Relaxed structures: SrAg2GeS4

Films of SrAg2GeS4 were cut with (010) or (110) faces. Each has the bulk's composition, and bare surfaces. Indices refer to the conventional cell of the ordered crystal (Pmn21). The in-plane lattice was held at the bulk's, and all atoms relaxed.

SrAg2GeS4 (Pmn21), relaxed in r2SCAN+rVV10 (doubtful: it relaxed to a cell whose proportions differ from the given one's by over 8%):
{"group": "Pmn2_1", "cell": {"a": 9.385, "b": 6.315, "c": 6.335}, "sites": [["Ag", "4b", 0.249, 0.222, 0.5054], ["Ge", "2a", 0, 0.3116, 0.9916], ["S", "2a", 0, 0.2785, 0.6411], ["S", "2a", 0, 0.6543, 0.0665], ["S", "4b", 0.1965, 0.1695, 0.1155], ["Sr", "2a", 0, 0.7549, 0.5363]]}

The (010) surface of SrAg2GeS4 (Pmn21), 13.0 Å film, relaxed in HSE06:
32
Lattice="6.5061 0 0 0 9.1103 0 0 0 23.885" pbc="T T F"
S 0.52 1.871 6.36
S 0.52 7.239 6.36
Ag 2.894 2.101 7.086
Ag 2.894 7.01 7.086
Ge 6.396 0 7.343
S 4.163 0 7.521
Sr 0.157 4.555 7.538
S 3.589 4.555 7.682
S 0.663 0 9.464
Ge 3.342 4.555 9.904
S 1.157 4.555 10.345
Sr 3.471 0 10.394
Ag 0.235 2.167 10.586
Ag 0.235 6.943 10.586
S 4.253 2.779 10.82
S 4.253 6.332 10.82
S 1 1.777 13.065
S 1 7.334 13.065
Ag 3.488 2.388 13.299
Ag 3.488 6.722 13.299
S 4.41 0 13.54
Sr 0.218 4.555 13.491
Ge 0.089 0 13.981
S 3.916 4.555 14.421
S 0.336 0 16.203
Sr 3.41 0 16.347
S 0.909 4.555 16.364
Ge 3.143 4.555 16.541
Ag 6.147 2.454 16.799
Ag 6.147 6.656 16.799
S 3.773 2.684 17.525
S 3.773 6.427 17.525

The (010) surface of SrAg2GeS4 (Pmn21), 13.0 Å film, relaxed in PBEsol:
32
Lattice="6.3832 0 0 0 9.0871 0 0 0 23.885" pbc="T T F"
S 0.475 1.887 6.482
S 0.475 7.201 6.482
Ag 2.772 2.133 7.294
Ag 2.772 6.954 7.294
Ge 6.212 0 7.439
S 3.961 0 7.548
Sr 0.17 4.544 7.67
S 3.497 4.544 7.716
S 0.58 0 9.579
Ge 3.333 4.544 9.956
Sr 3.402 0 10.429
S 1.153 4.544 10.449
Ag 0.339 2.179 10.635
Ag 0.339 6.908 10.635
S 4.265 2.749 10.831
S 4.265 6.338 10.831
S 1.073 1.794 13.054
S 1.073 7.293 13.054
Ag 3.53 2.364 13.25
Ag 3.53 6.723 13.25
S 4.345 0 13.436
Sr 0.21 4.544 13.456
Ge 0.141 0 13.929
S 3.772 4.544 14.306
S 0.306 0 16.169
Sr 3.361 0 16.215
S 0.769 4.544 16.337
Ge 3.021 4.544 16.446
Ag 5.964 2.411 16.591
Ag 5.964 6.677 16.591
S 3.666 2.657 17.403
S 3.666 6.43 17.403

The (010) surface of SrAg2GeS4 (Pmn21), 13.0 Å film, relaxed in r2SCAN:
32
Lattice="6.4131 0 0 0 9.3239 0 0 0 23.885" pbc="T T F"
S 0.484 1.899 6.518
S 0.484 7.425 6.518
Ag 2.844 2.168 7.268
Ag 2.844 7.156 7.268
S 4.033 0 7.535
Ge 6.273 0 7.459
Sr 0.169 4.662 7.579
S 3.496 4.662 7.686
S 0.579 0 9.608
Ge 3.311 4.662 9.923
Sr 3.478 0 10.425
S 1.129 4.662 10.399
Ag 0.317 2.246 10.621
Ag 0.317 7.078 10.621
S 4.214 2.847 10.771
S 4.214 6.477 10.771
S 1.008 1.815 13.114
S 1.008 7.509 13.114
Ag 3.523 2.416 13.264
Ag 3.523 6.908 13.264
S 4.336 0 13.486
Sr 0.272 4.662 13.46
Ge 0.105 0 13.962
S 3.786 4.662 14.277
S 0.289 0 16.199
Sr 3.376 0 16.306
S 0.826 4.662 16.35
Ge 3.066 4.662 16.426
Ag 6.05 2.494 16.617
Ag 6.05 6.83 16.617
S 3.691 2.763 17.367
S 3.691 6.561 17.367

The (010) surface of SrAg2GeS4 (Pmn21), 13.0 Å film, relaxed in r2SCAN+rVV10:
32
Lattice="6.3353 0 0 0 9.3853 0 0 0 23.885" pbc="T T F"
S 0.448 1.91 6.603
S 0.448 7.476 6.603
Ag 2.796 2.193 7.375
Ag 2.796 7.192 7.375
Ge 6.17 0 7.525
S 3.936 0 7.577
Sr 0.168 4.693 7.614
S 3.442 4.693 7.7
S 0.538 0 9.678
Ge 3.291 4.693 9.937
S 1.118 4.693 10.423
Sr 3.45 0 10.46
Ag 0.374 2.269 10.641
Ag 0.374 7.117 10.641
S 4.188 2.862 10.75
S 4.188 6.523 10.75
S 1.02 1.831 13.135
S 1.02 7.555 13.135
Ag 3.542 2.424 13.244
Ag 3.542 6.961 13.244
Sr 0.283 4.693 13.425
S 4.285 0 13.462
Ge 0.124 0 13.948
S 3.706 4.693 14.207
S 0.274 0 16.185
Sr 3.336 0 16.271
S 0.768 4.693 16.308
Ge 3.002 4.693 16.36
Ag 5.963 2.499 16.51
Ag 5.963 6.886 16.51
S 3.615 2.783 17.282
S 3.615 6.602 17.282

The (110) surface of SrAg2GeS4 (Pmn21), 10.6 Å film, relaxed in HSE06:
32
Lattice="11.3061 0 0 0 6.5061 0 0 0 23.2003" pbc="T T F"
S 8.777 3.204 6.729
S 5.955 0.664 7.456
Sr 8.613 6.107 7.524
S 0.826 3.831 7.631
Ag 6.538 3.104 7.853
Ge 10.205 3.151 8.423
Ag 1.389 6.025 8.404
S 10.49 1.08 9.22
Ge 5.047 0.002 9.319
S 4.901 4.286 9.265
S 3.022 0.885 9.554
Ag 2.491 3.442 9.557
S 9.23 4.394 10.013
Ag 8.656 0.724 10.907
S 6.225 0.572 11.181
Sr 6.64 3.776 11.508
Sr 1.057 0.523 11.692
S 1.472 3.825 12.019
Ag 10.347 3.977 12.293
S 9.772 1.141 13.187
Ag 5.206 0.189 13.644
S 4.674 4.138 13.647
S 2.796 1.032 13.935
Ge 2.65 3.255 13.882
S 8.513 4.333 13.98
Ag 6.308 2.772 14.797
Ge 8.797 6.404 14.777
Ag 1.159 6.357 15.347
S 6.871 0.578 15.569
Sr 10.39 2.854 15.676
S 1.742 3.917 15.744
S 10.226 6.457 16.471

The (110) surface of SrAg2GeS4 (Pmn21), 10.6 Å film, relaxed in PBEsol:
32
Lattice="11.1632 0 0 0 6.3832 0 0 0 23.2003" pbc="T T F"
S 8.654 3.116 6.796
S 5.846 0.69 7.451
Sr 8.473 6.007 7.597
S 0.894 3.757 7.674
Ag 6.491 3.053 7.951
Ge 10.12 3.093 8.472
Ag 1.294 5.914 8.554
S 4.789 4.156 9.247
Ge 4.948 0.004 9.316
S 10.392 1.014 9.283
S 2.94 0.924 9.59
Ag 2.395 3.432 9.684
S 9.147 4.346 10.07
Ag 8.556 0.66 10.898
S 6.169 0.559 11.183
Sr 6.568 3.668 11.459
Sr 1.031 0.476 11.741
S 1.431 3.751 12.018
Ag 10.207 3.851 12.302
S 9.616 1.154 13.131
Ag 5.204 0.24 13.516
S 4.66 4.116 13.611
Ge 2.651 3.196 13.884
S 8.371 4.206 13.917
S 2.811 0.964 13.954
Ag 6.305 2.722 14.647
Ge 8.643 6.284 14.728
Ag 1.109 6.244 15.25
S 6.706 0.566 15.526
Sr 10.29 2.815 15.603
S 1.754 3.881 15.749
S 10.109 6.307 16.405

The (110) surface of SrAg2GeS4 (Pmn21), 10.6 Å film, relaxed in r2SCAN:
32
Lattice="11.3341 0 0 0 6.4131 0 0 0 23.2003" pbc="T T F"
S 8.795 3.092 6.754
S 5.959 0.643 7.449
Sr 8.656 6.067 7.504
S 0.826 3.8 7.603
Ag 6.583 3.07 7.914
Ge 10.251 3.11 8.433
Ag 1.437 5.935 8.48
S 10.564 1.054 9.248
S 4.881 4.185 9.265
Ge 5.061 6.405 9.318
S 3.054 0.906 9.602
Ag 2.432 3.442 9.598
S 9.263 4.35 10.019
Ag 8.697 0.706 10.889
S 6.275 0.555 11.177
Sr 6.669 3.694 11.488
Sr 1.047 0.487 11.713
S 1.44 3.761 12.023
Ag 10.352 3.912 12.311
S 9.787 1.144 13.181
Ag 5.284 0.236 13.602
S 4.662 4.113 13.598
S 2.835 0.978 13.935
Ge 2.655 3.199 13.883
S 8.486 4.26 13.952
Ag 6.279 2.728 14.72
Ge 8.799 6.317 14.767
Ag 1.133 6.276 15.287
S 6.89 0.593 15.598
Sr 10.394 2.86 15.696
S 1.757 3.849 15.751
S 10.255 6.298 16.446

The (110) surface of SrAg2GeS4 (Pmn21), 10.6 Å film, relaxed in r2SCAN+rVV10:
32
Lattice="11.3185 0 0 0 6.3353 0 0 0 23.2003" pbc="T T F"
S 8.791 3.029 6.773
S 5.929 0.618 7.438
Sr 8.639 6.021 7.51
S 0.85 3.754 7.608
Ag 6.591 3.025 7.943
Ge 10.261 3.076 8.439
Ag 1.418 5.895 8.502
S 10.57 1.029 9.266
S 4.861 4.105 9.276
Ge 5.051 6.319 9.319
S 3.059 0.902 9.642
Ag 2.401 3.426 9.65
S 9.249 4.302 10.018
Ag 8.705 0.698 10.9
S 6.288 0.55 11.163
Sr 6.666 3.645 11.478
Sr 1.039 0.477 11.722
S 1.418 3.717 12.037
Ag 10.319 3.866 12.3
S 9.775 1.134 13.183
Ag 5.304 0.258 13.551
S 4.646 4.07 13.558
S 2.845 0.938 13.924
Ge 2.654 3.151 13.881
S 8.454 4.197 13.935
Ag 6.287 2.728 14.698
Ge 8.763 6.243 14.761
Ag 1.114 6.192 15.257
S 6.855 0.586 15.592
Sr 10.385 2.853 15.69
S 1.777 3.786 15.763
S 10.233 6.196 16.428
